Relaxed structures from a DFT study of Mo on In's site in In2O3 (Ia-3)

They can include metastable forms and reference structures, such as a clean host or a free molecule. Learned potentials proposed many of the starting structures, and made any amorphous part.

A periodic cell (In63MoO96, charge +1, atomic moments summing to 1.8 μB), relaxed in r2SCAN:
160
Lattice="-10.1568 -10.1568 0 -10.1568 0 -10.1568 0 -10.1568 -10.1568" pbc="T T T"
O -11.541 -11.502 -19.344
O -14.269 -13.819 -18.975
O -16.579 -16.263 -18.889
In -13.041 -15.238 -17.771
In -12.344 -10.156 -17.775
In -15.234 -12.697 -17.433
In -10.165 -7.606 -17.441
O -16.574 -14.278 -16.666
O -13.883 -11.127 -16.662
O -8.747 -9.24 -16.725
O -16.246 -18.945 -16.618
O -14.272 -16.67 -16.563
O -11.11 -11.575 -16.577
O -18.898 -16.609 -16.212
O -13.809 -13.895 -16.205
O -11.542 -8.811 -16.206
In -15.225 -20.295 -15.238
In -12.688 -17.43 -15.23
In -15.23 -15.23 -15.229
In -17.775 -13.042 -15.237
In -12.692 -12.355 -15.235
In -10.154 -10.163 -15.231
In -7.608 -7.957 -15.228
In -10.158 -5.081 -15.233
O -13.809 -18.969 -14.268
O -16.655 -16.577 -14.269
O -11.577 -13.893 -14.268
O -8.712 -11.492 -14.28
O -13.801 -8.813 -14.265
O -11.12 -16.66 -13.894
O -16.206 -13.811 -13.893
O -14.261 -11.579 -13.894
O -9.183 -8.737 -13.92
O -11.125 -6.506 -13.897
O -13.889 -16.203 -13.809
O -18.975 -14.267 -13.81
O -8.815 -14.262 -13.813
O -11.49 -11.125 -13.812
O -6.415 -9.189 -13.822
In -15.227 -17.769 -13.035
In -10.153 -12.696 -13.04
In -17.434 -15.235 -12.697
In -12.347 -15.235 -12.696
In -13.038 -10.157 -12.695
In -7.953 -10.155 -12.694
In -2.881 -10.156 -12.695
In -12.354 -5.079 -12.696
In -10.152 -17.772 -12.353
In -15.228 -12.7 -12.358
In -5.078 -12.696 -12.352
In -10.156 -7.616 -12.359
O -11.49 -19.344 -11.581
O -8.814 -16.207 -11.579
O -13.889 -14.266 -11.585
O -16.572 -11.124 -11.57
O -6.415 -11.127 -11.582
O -11.502 -9.183 -11.586
O -8.818 -6.044 -11.582
O -11.12 -13.81 -11.499
O -19.339 -11.575 -11.473
O -9.183 -11.578 -11.505
O -14.285 -8.736 -11.484
O -4.105 -8.732 -11.497
O -6.05 -6.504 -11.499
O -11.125 -3.651 -11.496
O -11.577 -16.577 -11.125
O -16.655 -13.893 -11.124
O -6.501 -13.906 -11.129
O -13.81 -11.5 -11.123
O -3.645 -11.499 -11.127
O -8.734 -8.812 -11.137
O -11.583 -6.418 -11.127
In -15.229 -15.241 -10.164
In -10.155 -15.231 -10.159
In -12.687 -13.039 -10.163
In -17.764 -12.356 -10.165
In -7.616 -12.356 -10.158
In -15.227 -10.173 -10.153
In -10.159 -10.156 -10.16
In -5.074 -10.156 -10.154
In -12.699 -7.957 -10.161
In -2.536 -7.958 -10.158
In -7.619 -7.271 -10.155
In -15.236 -5.091 -10.157
In -10.158 -5.074 -10.159
In -12.694 -2.885 -10.157
In -7.633 -17.439 -10.145
O -8.723 -13.901 -9.185
O -11.586 -11.494 -9.185
O -6.5 -8.811 -9.188
O -13.818 -6.429 -9.178
O -3.651 -6.418 -9.187
O -8.74 -3.703 -9.18
O -16.766 -8.931 -9.054
O -9.189 -16.662 -8.816
O -14.271 -13.799 -8.831
O -6.045 -11.582 -8.818
O -16.245 -11.525 -8.775
O -11.139 -8.731 -8.818
O -0.954 -8.739 -8.816
O -9.187 -6.49 -8.815
O -11.497 -14.265 -8.733
O -8.818 -11.127 -8.735
O -13.923 -9.186 -8.73
O -3.726 -9.186 -8.731
O -6.417 -6.035 -8.726
O -11.5 -4.109 -8.729
O -8.745 -0.915 -8.671
In -10.157 -12.697 -7.958
In -5.076 -7.616 -7.959
In -10.165 -2.549 -7.952
In -15.224 -7.624 -7.935
In -7.958 -15.245 -7.617
Mo -17.46 -10.157 -7.616
In -12.359 -10.156 -7.618
In -7.275 -10.156 -7.619
In -7.957 -5.067 -7.619
In -2.884 -5.074 -7.621
In -10.156 -7.617 -7.278
In -5.067 -2.533 -7.302
O -13.924 -11.127 -6.506
O -8.818 -9.187 -6.501
O -11.498 -6.048 -6.503
O -1.344 -6.047 -6.506
O -6.422 -4.048 -6.504
O -9.187 -13.822 -6.42
O -11.139 -11.583 -6.418
O -6.046 -8.732 -6.418
O -4.112 -6.492 -6.418
O -9.189 -3.65 -6.419
O -6.612 -1.223 -6.183
O -8.724 -6.412 -6.052
O -3.662 -3.726 -6.058
O -6.501 -11.502 -6.048
O -11.587 -8.82 -6.05
In -12.699 -12.356 -5.075
In -10.16 -10.157 -5.076
In -5.074 -10.157 -5.081
In -7.616 -7.957 -5.078
In -2.538 -7.271 -5.08
In -10.155 -5.082 -5.077
In -5.079 -5.064 -5.079
In -7.633 -2.875 -5.089
O -8.734 -11.5 -4.1
O -6.5 -6.407 -4.108
O -1.427 -3.739 -4.108
O -6.059 -3.625 -3.755
O -4.128 -1.419 -3.751
O -6.414 -9.185 -3.654
O -9.184 -8.734 -3.732
O -3.741 -6.043 -3.655
O -11.502 -11.129 -3.65
In -10.157 -12.695 -2.876
In -5.077 -7.616 -2.884
In -7.953 -10.158 -2.542
In -7.278 -5.079 -2.54
O -3.742 -4.112 -1.424
O -6.06 -6.532 -1.324
O -8.713 -8.819 -0.958
In -10.153 -10.149 -0.005

A periodic cell (In63MoO96, charge +2, atomic moments summing to 0.9 μB), relaxed in r2SCAN:
160
Lattice="-10.1568 -10.1568 0 -10.1568 0 -10.1568 0 -10.1568 -10.1568" pbc="T T T"
O -11.517 -11.506 -19.342
O -14.269 -13.824 -18.975
O -16.579 -16.309 -18.887
In -13.037 -15.233 -17.765
In -12.338 -10.157 -17.774
In -10.182 -7.584 -17.451
In -15.234 -12.696 -17.436
O -16.572 -14.285 -16.67
O -13.875 -11.126 -16.662
O -8.695 -9.256 -16.736
O -16.231 -18.944 -16.625
O -11.096 -11.57 -16.576
O -14.264 -16.663 -16.548
O -18.902 -16.626 -16.218
O -13.808 -13.89 -16.206
O -11.518 -8.806 -16.208
In -15.198 -20.266 -15.232
In -12.678 -17.425 -15.226
In -15.223 -15.22 -15.221
In -17.776 -13.041 -15.239
In -12.69 -12.355 -15.234
In -10.159 -10.164 -15.217
In -7.598 -7.941 -15.214
In -10.158 -5.081 -15.229
O -13.796 -18.961 -14.258
O -16.646 -16.575 -14.264
O -11.574 -13.892 -14.269
O -8.703 -11.491 -14.285
O -13.798 -8.812 -14.264
O -11.119 -16.661 -13.893
O -16.209 -13.809 -13.893
O -14.259 -11.578 -13.895
O -9.173 -8.739 -13.929
O -11.123 -6.509 -13.897
O -13.886 -16.2 -13.805
O -18.973 -14.269 -13.811
O -8.822 -14.267 -13.806
O -11.487 -11.127 -13.81
O -6.407 -9.196 -13.838
In -15.218 -17.764 -13.027
In -10.155 -12.697 -13.035
In -17.435 -15.236 -12.696
In -12.343 -15.235 -12.696
In -13.036 -10.156 -12.7
In -7.949 -10.157 -12.69
In -2.879 -10.159 -12.69
In -12.353 -5.079 -12.695
In -10.154 -17.772 -12.357
In -15.218 -12.708 -12.365
In -10.155 -7.616 -12.359
In -5.079 -12.696 -12.349
O -11.487 -19.342 -11.582
O -8.821 -16.203 -11.586
O -13.886 -14.271 -11.585
O -16.564 -11.118 -11.555
O -6.413 -11.128 -11.582
O -11.506 -9.181 -11.587
O -8.817 -6.045 -11.58
O -11.119 -13.81 -11.499
O -19.328 -11.574 -11.463
O -9.183 -11.577 -11.505
O -14.297 -8.743 -11.476
O -4.103 -8.736 -11.496
O -6.053 -6.508 -11.498
O -11.123 -3.649 -11.495
O -11.574 -16.578 -11.123
O -16.646 -13.898 -11.127
O -6.501 -13.914 -11.127
O -13.798 -11.509 -11.131
O -3.642 -11.501 -11.127
O -8.736 -8.813 -11.139
O -11.584 -6.417 -11.128
In -7.656 -17.417 -10.161
In -15.223 -15.253 -10.171
In -10.157 -15.224 -10.161
In -12.678 -13.044 -10.166
In -17.754 -12.373 -10.178
In -7.616 -12.357 -10.156
In -15.199 -10.202 -10.16
In -10.164 -10.156 -10.159
In -5.074 -10.156 -10.151
In -12.702 -7.954 -10.166
In -2.534 -7.958 -10.159
In -7.62 -7.273 -10.151
In -15.233 -5.095 -10.158
In -10.157 -5.076 -10.162
In -12.694 -2.887 -10.159
O -8.719 -13.903 -9.182
O -11.595 -11.491 -9.181
O -6.499 -8.81 -9.185
O -13.815 -6.43 -9.171
O -3.65 -6.423 -9.185
O -8.744 -3.686 -9.174
O -16.893 -8.989 -8.983
O -9.192 -16.654 -8.817
O -14.265 -13.806 -8.844
O -6.046 -11.581 -8.819
O -16.232 -11.525 -8.768
O -11.157 -8.731 -8.818
O -0.94 -8.744 -8.816
O -9.187 -6.486 -8.816
O -11.495 -14.265 -8.73
O -8.823 -11.127 -8.735
O -13.96 -9.186 -8.727
O -3.718 -9.187 -8.73
O -6.414 -6.029 -8.721
O -11.503 -4.114 -8.732
O -8.695 -0.898 -8.655
In -10.158 -12.696 -7.954
In -5.076 -7.619 -7.955
In -15.2 -7.605 -7.912
In -10.181 -2.571 -7.942
In -7.956 -15.245 -7.615
Mo -17.48 -10.157 -7.617
In -12.367 -10.157 -7.617
In -7.278 -10.157 -7.618
In -7.955 -5.068 -7.62
In -2.881 -5.079 -7.625
In -10.157 -7.619 -7.281
In -5.044 -2.551 -7.324
O -13.96 -11.127 -6.508
O -8.823 -9.188 -6.5
O -11.495 -6.05 -6.504
O -1.347 -6.043 -6.502
O -6.422 -4.004 -6.506
O -9.187 -13.826 -6.418
O -11.157 -11.584 -6.417
O -6.046 -8.734 -6.417
O -4.113 -6.488 -6.416
O -9.192 -3.659 -6.419
O -6.737 -1.169 -6.254
O -11.596 -8.823 -6.053
O -8.719 -6.411 -6.054
O -3.66 -3.725 -6.063
O -6.499 -11.504 -6.05
In -12.701 -12.36 -5.068
In -10.163 -10.158 -5.076
In -5.073 -10.158 -5.084
In -7.616 -7.958 -5.079
In -2.538 -7.27 -5.076
In -10.157 -5.09 -5.074
In -5.076 -5.061 -5.077
In -7.656 -2.898 -5.074
O -8.736 -11.501 -4.096
O -6.5 -6.401 -4.109
O -1.427 -3.74 -4.106
O -6.063 -3.617 -3.76
O -4.14 -1.413 -3.759
O -6.412 -9.186 -3.653
O -9.183 -8.735 -3.73
O -3.743 -6.043 -3.652
O -11.505 -11.132 -3.647
In -10.156 -12.697 -2.875
In -5.078 -7.617 -2.887
In -7.948 -10.157 -2.546
In -7.277 -5.079 -2.54
O -3.743 -4.114 -1.425
O -6.063 -6.541 -1.318
O -8.704 -8.822 -0.952
In -10.159 -10.148 -0.02

A periodic cell (In31MoO48, charge +3), relaxed in HSE06:
80
Lattice="0 0 -10.1568 0 10.1568 0 10.1568 0 0" pbc="T T T"
O 6.495 3.724 -9.166
O 1.416 6.513 -9.156
O 8.818 8.81 -9.173
O 3.426 1.131 -8.935
O 6.04 6.496 -8.854
O 9.174 1.416 -8.828
O 0.96 3.711 -8.824
O 4.037 8.798 -8.754
O 6.363 0.97 -8.727
O 3.726 4.002 -8.726
O 8.797 6.036 -8.742
O 1.481 9.333 -8.578
In 5.12 2.559 -7.905
In 10.092 7.546 -7.915
Mo 2.809 0 -7.62
In 7.965 -0.001 -7.62
In 2.209 5.078 -7.62
In 7.267 5.078 -7.62
In 10.093 2.609 -7.325
In 5.12 7.596 -7.336
O 1.482 0.825 -6.661
O 4.037 1.356 -6.487
O 8.797 4.119 -6.498
O 3.726 6.154 -6.514
O 6.363 9.185 -6.512
O 6.039 3.658 -6.386
O 0.96 6.444 -6.416
O 9.174 8.739 -6.412
O 3.424 9.024 -6.306
O 8.818 1.345 -6.067
O 1.416 3.643 -6.084
O 6.495 6.431 -6.074
In 5.144 0.063 -5.079
In 7.641 2.893 -5.067
In 5.098 5.114 -5.059
In 10.147 5.053 -5.062
In 2.486 7.234 -5.07
In 7.61 7.939 -5.061
In 2.574 2.237 -5.029
In 10.121 10.132 -5.029
O 6.536 1.358 -4.106
O 3.679 3.764 -4.099
O 8.737 6.414 -4.106
O 1.452 8.809 -4.115
O 1.002 1.402 -3.784
O 4.088 6.542 -3.764
O 6.03 8.755 -3.76
O 3.765 0.968 -3.696
O 9.197 3.644 -3.742
O 6.426 4.113 -3.652
O 1.332 6.035 -3.653
O 8.816 9.163 -3.636
In 5.107 2.558 -2.868
In 0.005 7.605 -2.868
In 2.235 -0.001 -2.542
In 7.282 -0.001 -2.541
In 2.88 5.078 -2.542
In 7.967 5.078 -2.542
In 0.005 2.55 -2.215
In 5.107 7.597 -2.214
O 8.816 0.993 -1.447
O 1.332 4.12 -1.429
O 6.426 6.042 -1.431
O 3.765 9.188 -1.388
O 6.03 1.4 -1.323
O 4.088 3.614 -1.319
O 9.197 6.511 -1.341
O 1.003 8.754 -1.299
O 1.452 1.346 -0.968
O 8.737 3.741 -0.977
O 3.68 6.391 -0.985
O 6.535 8.797 -0.976
In 10.121 0.023 -0.054
In 2.575 7.918 -0.055
In 7.61 2.216 -0.022
In 2.486 2.921 -0.013
In 5.099 5.042 -0.025
In 10.147 5.102 -0.021
In 7.641 7.262 -0.016
In 5.143 10.093 -0.004

A periodic cell (In31MoO48, charge +2, net moment 1 μB), relaxed in HSE06:
80
Lattice="0 0 -10.1568 0 10.1568 0 10.1568 0 0" pbc="T T T"
In 2.494 2.896 -10.155
O 6.496 3.725 -9.171
O 1.419 6.465 -9.169
O 8.792 8.811 -9.181
O 3.425 1.163 -8.972
O 9.179 1.415 -8.819
O 0.962 3.685 -8.818
O 6.044 6.492 -8.847
O 4.082 8.794 -8.767
O 6.374 0.973 -8.729
O 3.731 4.018 -8.725
O 8.807 6.048 -8.738
O 1.466 9.265 -8.654
In 5.113 2.553 -7.911
In 10.132 7.586 -7.941
In 7.965 0 -7.62
In 2.204 5.078 -7.62
In 7.276 5.078 -7.619
Mo 2.828 10.155 -7.621
In 10.134 2.569 -7.3
In 5.113 7.602 -7.329
O 1.468 0.894 -6.582
O 4.083 1.36 -6.473
O 8.807 4.108 -6.502
O 3.732 6.137 -6.516
O 6.374 9.183 -6.511
O 6.044 3.663 -6.393
O 0.962 6.471 -6.422
O 9.178 8.741 -6.421
O 3.424 8.991 -6.271
O 8.792 1.345 -6.059
O 1.419 3.691 -6.07
O 6.497 6.43 -6.068
In 5.124 0.047 -5.082
In 2.56 2.213 -5.062
In 7.636 2.892 -5.069
In 5.089 5.107 -5.065
In 10.15 5.064 -5.071
In 2.494 7.258 -5.085
In 7.615 7.948 -5.069
In 10.152 10.142 -5.062
O 6.527 1.355 -4.103
O 3.667 3.752 -4.107
O 8.735 6.418 -4.109
O 1.446 8.812 -4.111
O 0.99 1.409 -3.766
O 4.085 6.539 -3.764
O 6.029 8.75 -3.76
O 3.756 0.965 -3.688
O 9.192 3.651 -3.738
O 6.419 4.113 -3.651
O 1.334 6.043 -3.657
O 8.818 9.176 -3.653
In 5.092 2.55 -2.874
In 0.002 7.613 -2.873
In 2.222 -0.001 -2.542
In 2.876 5.077 -2.542
In 7.964 5.078 -2.541
In 7.283 10.155 -2.541
In 0.003 2.543 -2.21
In 5.092 7.606 -2.21
O 8.818 0.98 -1.43
O 1.335 4.112 -1.425
O 6.419 6.043 -1.431
O 3.756 9.189 -1.396
O 6.029 1.405 -1.324
O 4.084 3.616 -1.319
O 9.193 6.505 -1.345
O 0.99 8.746 -1.316
O 1.446 1.342 -0.972
O 8.735 3.738 -0.975
O 3.668 6.403 -0.977
O 6.525 8.8 -0.979
In 10.151 0.013 -0.022
In 7.616 2.207 -0.014
In 5.089 5.048 -0.018
In 10.149 5.091 -0.012
In 7.636 7.264 -0.015
In 2.56 7.942 -0.022
In 5.122 10.11 -0.001

A periodic cell (In31MoO48, charge +1, net moment 2 μB), relaxed in HSE06:
80
Lattice="0 0 -10.1568 0 10.1568 0 10.1568 0 0" pbc="T T T"
In 5.096 10.139 -10.151
In 2.522 2.876 -10.143
O 6.494 3.728 -9.178
O 1.42 6.445 -9.176
O 8.77 8.815 -9.184
O 3.549 1.224 -9.048
O 9.184 1.42 -8.817
O 0.967 3.669 -8.817
O 6.042 6.5 -8.836
O 4.076 8.79 -8.778
O 6.401 0.975 -8.729
O 3.732 4.056 -8.727
O 8.809 6.048 -8.737
O 1.414 9.236 -8.677
In 10.146 7.605 -7.955
In 5.089 2.536 -7.933
Mo 2.842 0 -7.619
In 7.964 -0.001 -7.62
In 2.201 5.077 -7.62
In 7.269 5.077 -7.62
In 10.149 2.55 -7.286
In 5.092 7.617 -7.307
O 1.414 0.92 -6.563
O 4.074 1.363 -6.461
O 8.809 4.105 -6.503
O 3.732 6.102 -6.515
O 6.4 9.18 -6.509
O 6.04 3.653 -6.405
O 0.967 6.487 -6.423
O 9.183 8.736 -6.422
O 3.543 8.936 -6.196
O 8.771 1.341 -6.055
O 1.419 3.711 -6.063
O 6.495 6.425 -6.062
In 5.098 0.018 -5.087
In 2.551 2.203 -5.076
In 7.625 2.882 -5.076
In 5.079 5.093 -5.075
In 10.154 5.071 -5.075
In 2.522 7.277 -5.095
In 7.616 7.954 -5.076
In 0.002 10.147 -5.075
O 6.513 1.343 -4.108
O 3.657 3.748 -4.107
O 8.732 6.418 -4.108
O 1.44 8.812 -4.112
O 0.983 1.414 -3.759
O 4.094 6.53 -3.76
O 6.037 8.741 -3.752
O 3.746 0.971 -3.673
O 9.187 3.651 -3.74
O 6.416 4.108 -3.653
O 1.337 6.05 -3.661
O 8.82 9.179 -3.655
In 5.083 2.544 -2.879
In 0.005 7.616 -2.876
In 2.874 5.078 -2.542
In 7.96 5.077 -2.541
In 2.212 10.155 -2.542
In 7.282 10.155 -2.54
In 0.004 2.54 -2.206
In 5.082 7.612 -2.205
O 8.821 0.976 -1.428
O 1.339 4.105 -1.421
O 6.416 6.048 -1.43
O 3.747 9.185 -1.41
O 6.036 1.414 -1.331
O 4.093 3.626 -1.324
O 9.188 6.506 -1.343
O 0.983 8.742 -1.324
O 1.441 1.342 -0.973
O 8.731 3.738 -0.975
O 3.658 6.409 -0.976
O 6.511 8.812 -0.973
In 0.003 0.009 -0.008
In 7.617 2.2 -0.007
In 5.079 5.062 -0.009
In 10.154 5.084 -0.009
In 7.627 7.273 -0.008
In 2.55 7.954 -0.007

A periodic cell (In31MoO48, net moment 1 μB), relaxed in HSE06:
80
Lattice="0 0 -10.1568 0 10.1568 0 10.1568 0 0" pbc="T T T"
In 2.526 2.871 -10.149
O 6.499 3.725 -9.181
O 1.422 6.446 -9.179
O 8.782 8.806 -9.188
O 3.559 1.219 -9.059
O 9.19 1.41 -8.821
O 0.971 3.663 -8.819
O 6.041 6.5 -8.84
O 4.07 8.785 -8.781
O 6.407 0.966 -8.737
O 3.736 4.051 -8.731
O 8.809 6.038 -8.742
O 1.416 9.236 -8.667
In 10.149 7.593 -7.955
In 5.094 2.527 -7.938
In 2.204 5.07 -7.622
In 7.274 5.068 -7.622
Mo 2.857 10.138 -7.631
In 7.966 10.148 -7.623
In 10.155 2.539 -7.287
In 5.095 7.609 -7.308
O 1.411 0.916 -6.557
O 4.075 1.351 -6.468
O 8.811 4.096 -6.505
O 3.736 6.089 -6.512
O 6.406 9.171 -6.509
O 6.041 3.638 -6.407
O 0.971 6.476 -6.424
O 9.188 8.725 -6.425
O 3.56 8.919 -6.189
O 8.775 1.329 -6.058
O 1.426 3.702 -6.064
O 6.501 6.413 -6.066
In 5.1 0.003 -5.086
In 2.554 2.19 -5.077
In 7.632 2.873 -5.08
In 0.001 5.059 -5.078
In 5.087 5.084 -5.077
In 2.526 7.266 -5.093
In 7.622 7.943 -5.079
In 0.008 10.138 -5.077
O 6.516 1.335 -4.115
O 3.667 3.734 -4.113
O 8.738 6.408 -4.112
O 1.445 8.803 -4.11
O 0.988 1.404 -3.758
O 4.098 6.516 -3.758
O 6.045 8.726 -3.752
O 3.752 0.959 -3.678
O 9.194 3.642 -3.742
O 6.424 4.099 -3.659
O 1.342 6.039 -3.662
O 8.825 9.17 -3.656
In 5.089 2.535 -2.885
In 0.007 7.606 -2.879
In 2.879 5.066 -2.546
In 7.965 5.069 -2.546
In 2.216 10.149 -2.544
In 7.284 10.146 -2.544
In 0.008 2.532 -2.209
In 5.092 7.6 -2.206
O 8.823 0.97 -1.432
O 1.342 4.099 -1.423
O 6.424 6.036 -1.431
O 3.752 9.173 -1.417
O 6.042 1.407 -1.338
O 4.097 3.618 -1.331
O 9.195 6.496 -1.346
O 0.988 8.734 -1.321
O 1.445 1.334 -0.974
O 8.737 3.729 -0.978
O 3.667 6.399 -0.977
O 6.515 8.803 -0.971
In 0.004 0.002 -0.014
In 7.621 2.194 -0.01
In -0.001 5.076 -0.01
In 5.086 5.052 -0.013
In 7.632 7.265 -0.01
In 2.556 7.942 -0.019
In 5.097 10.135 -0.004

A periodic cell (In31MoO48, charge +3), relaxed in DD-RSH-CAM:
80
Lattice="0 0 -10.1568 0 10.1568 0 10.1568 0 0" pbc="T T T"
O 6.484 3.719 -9.164
O 1.405 6.524 -9.154
O 8.832 8.807 -9.172
O 3.442 1.127 -8.91
O 9.171 1.417 -8.827
O 0.952 3.727 -8.822
O 6.042 6.488 -8.848
O 4.056 8.793 -8.768
O 6.374 0.971 -8.736
O 3.715 3.997 -8.733
O 8.786 6.036 -8.749
O 1.507 9.335 -8.583
In 5.118 2.555 -7.904
In 10.081 7.534 -7.913
Mo 2.807 0 -7.62
In 7.975 -0.001 -7.62
In 2.202 5.078 -7.62
In 7.256 5.077 -7.62
In 10.081 2.622 -7.326
In 5.117 7.6 -7.337
O 1.508 0.822 -6.655
O 4.056 1.362 -6.473
O 8.786 4.119 -6.491
O 3.715 6.158 -6.507
O 6.373 9.184 -6.504
O 6.041 3.667 -6.391
O 0.952 6.428 -6.418
O 9.17 8.739 -6.413
O 3.441 9.028 -6.331
O 8.833 1.348 -6.068
O 1.405 3.632 -6.085
O 6.484 6.435 -6.076
In 5.154 0.075 -5.079
In 7.64 2.898 -5.064
In 5.099 5.113 -5.058
In 10.141 5.051 -5.058
In 2.476 7.217 -5.065
In 7.604 7.939 -5.06
In 2.579 2.233 -5.029
In 10.118 10.126 -5.023
O 6.537 1.367 -4.104
O 3.684 3.76 -4.096
O 8.738 6.418 -4.101
O 1.443 8.795 -4.112
O 1.008 1.389 -3.782
O 4.086 6.53 -3.76
O 6.034 8.763 -3.755
O 3.766 0.972 -3.696
O 9.194 3.649 -3.737
O 6.427 4.111 -3.656
O 1.333 6.031 -3.657
O 8.811 9.16 -3.64
In 5.106 2.559 -2.865
In 0.003 7.604 -2.869
In 2.238 -0.001 -2.541
In 7.279 -0.001 -2.541
In 2.883 5.078 -2.542
In 7.963 5.078 -2.542
In 0.003 2.551 -2.215
In 5.106 7.596 -2.217
O 8.811 0.995 -1.443
O 1.333 4.124 -1.426
O 6.428 6.044 -1.427
O 3.765 9.184 -1.387
O 6.034 1.392 -1.328
O 4.086 3.626 -1.323
O 9.194 6.506 -1.346
O 1.008 8.766 -1.301
O 1.443 1.36 -0.97
O 8.738 3.738 -0.983
O 3.684 6.396 -0.988
O 6.536 8.788 -0.979
In 10.118 0.029 -0.06
In 2.579 7.922 -0.054
In 7.605 2.217 -0.023
In 2.477 2.938 -0.018
In 5.099 5.043 -0.026
In 10.141 5.104 -0.025
In 7.64 7.257 -0.019
In 5.153 10.08 -0.004

A periodic cell (In31MoO48, charge +2, net moment 1 μB), relaxed in DD-RSH-CAM:
80
Lattice="0 0 -10.1568 0 10.1568 0 10.1568 0 0" pbc="T T T"
O 6.487 3.721 -9.169
O 1.411 6.474 -9.169
O 8.806 8.809 -9.179
O 3.423 1.161 -8.955
O 9.176 1.411 -8.814
O 0.959 3.696 -8.814
O 6.046 6.483 -8.841
O 4.092 8.796 -8.77
O 6.379 0.975 -8.737
O 3.725 4.012 -8.73
O 8.8 6.049 -8.745
O 1.486 9.268 -8.657
In 5.115 2.552 -7.91
In 10.128 7.579 -7.942
In 7.968 -0.001 -7.62
In 2.198 5.078 -7.62
In 7.274 5.078 -7.62
Mo 2.844 10.156 -7.62
In 10.129 2.576 -7.298
In 5.114 7.604 -7.331
O 1.486 0.889 -6.582
O 4.093 1.358 -6.471
O 8.8 4.107 -6.495
O 3.725 6.143 -6.51
O 6.378 9.18 -6.502
O 6.047 3.672 -6.399
O 0.959 6.459 -6.425
O 9.176 8.745 -6.426
O 3.422 8.993 -6.286
O 8.806 1.346 -6.061
O 1.412 3.682 -6.071
O 6.487 6.435 -6.07
In 5.134 0.058 -5.083
In 2.563 2.208 -5.062
In 7.637 2.894 -5.069
In 5.088 5.105 -5.064
In 10.146 5.062 -5.069
In 2.486 7.245 -5.082
In 7.614 7.949 -5.069
In 10.151 10.138 -5.059
O 6.525 1.362 -4.099
O 3.673 3.747 -4.103
O 8.738 6.422 -4.106
O 1.437 8.801 -4.108
O 0.993 1.4 -3.764
O 4.083 6.53 -3.759
O 6.031 8.759 -3.755
O 3.754 0.966 -3.694
O 9.188 3.657 -3.735
O 6.423 4.111 -3.658
O 1.334 6.041 -3.662
O 8.813 9.171 -3.659
In 5.093 2.551 -2.875
In 0 7.611 -2.872
In 2.22 0 -2.542
In 7.284 -0.001 -2.541
In 2.874 5.077 -2.542
In 7.963 5.078 -2.541
In -0.001 2.544 -2.211
In 5.092 7.605 -2.208
O 8.813 0.984 -1.424
O 1.334 4.113 -1.421
O 6.423 6.045 -1.425
O 3.754 9.19 -1.39
O 6.03 1.396 -1.328
O 4.083 3.626 -1.324
O 9.188 6.499 -1.348
O 0.993 8.756 -1.318
O 1.437 1.354 -0.975
O 8.738 3.733 -0.977
O 3.673 6.408 -0.981
O 6.524 8.793 -0.984
In 10.15 0.018 -0.025
In 7.613 2.206 -0.014
In 2.486 2.91 -0.001
In 5.088 5.05 -0.019
In 10.146 5.093 -0.014
In 7.636 7.261 -0.014
In 2.563 7.946 -0.022
In 5.133 10.098 0.001

A periodic cell (In31MoO48, charge +1, net moment 2 μB), relaxed in DD-RSH-CAM:
80
Lattice="0 0 -10.1568 0 10.1568 0 10.1568 0 0" pbc="T T T"
In 5.094 10.137 -10.151
In 2.518 2.882 -10.145
O 6.485 3.725 -9.175
O 1.413 6.453 -9.178
O 8.781 8.809 -9.183
O 3.559 1.23 -9.044
O 9.183 1.412 -8.813
O 0.967 3.677 -8.813
O 6.041 6.495 -8.827
O 4.075 8.796 -8.775
O 6.409 0.975 -8.739
O 3.726 4.057 -8.735
O 8.803 6.053 -8.743
O 1.427 9.237 -8.678
In 10.149 7.603 -7.954
In 5.088 2.535 -7.938
In 2.194 5.078 -7.621
In 7.269 5.077 -7.62
Mo 2.866 10.155 -7.619
In 7.968 10.156 -7.62
In 10.149 2.552 -7.286
In 5.088 7.62 -7.303
O 1.428 0.919 -6.563
O 4.074 1.36 -6.465
O 8.803 4.103 -6.497
O 3.726 6.1 -6.504
O 6.408 9.179 -6.5
O 6.04 3.66 -6.412
O 0.967 6.477 -6.427
O 9.182 8.743 -6.427
O 3.555 8.928 -6.197
O 8.781 1.346 -6.057
O 1.413 3.703 -6.062
O 6.485 6.43 -6.065
In 5.095 0.02 -5.088
In 2.55 2.195 -5.074
In 7.627 2.887 -5.076
In 5.081 5.093 -5.072
In 10.151 5.07 -5.076
In 2.516 7.273 -5.095
In 7.616 7.954 -5.076
In 0.003 10.145 -5.076
O 6.505 1.35 -4.109
O 3.664 3.741 -4.106
O 8.737 6.422 -4.107
O 1.431 8.806 -4.107
O 0.983 1.405 -3.754
O 4.089 6.521 -3.753
O 3.743 0.972 -3.678
O 9.186 3.658 -3.735
O 6.422 4.106 -3.661
O 1.34 6.049 -3.667
O 6.037 8.748 -3.748
O 8.813 9.178 -3.663
In 5.084 2.544 -2.88
In 0.001 7.614 -2.88
In 2.21 0 -2.542
In 7.275 -0.001 -2.541
In 2.874 5.077 -2.541
In 7.962 5.077 -2.542
In 0.001 2.541 -2.203
In 5.083 7.612 -2.202
O 8.813 0.977 -1.42
O 1.341 4.105 -1.415
O 6.422 6.049 -1.423
O 3.742 9.184 -1.405
O 6.038 1.407 -1.335
O 4.091 3.636 -1.33
O 9.186 6.498 -1.348
O 0.983 8.75 -1.33
O 1.431 1.349 -0.975
O 8.738 3.733 -0.976
O 3.665 6.415 -0.978
O 6.504 8.806 -0.973
In 0.004 0.01 -0.008
In 7.616 2.201 -0.006
In 5.081 5.063 -0.011
In 10.151 5.084 -0.007
In 7.626 7.268 -0.008
In 2.551 7.96 -0.008
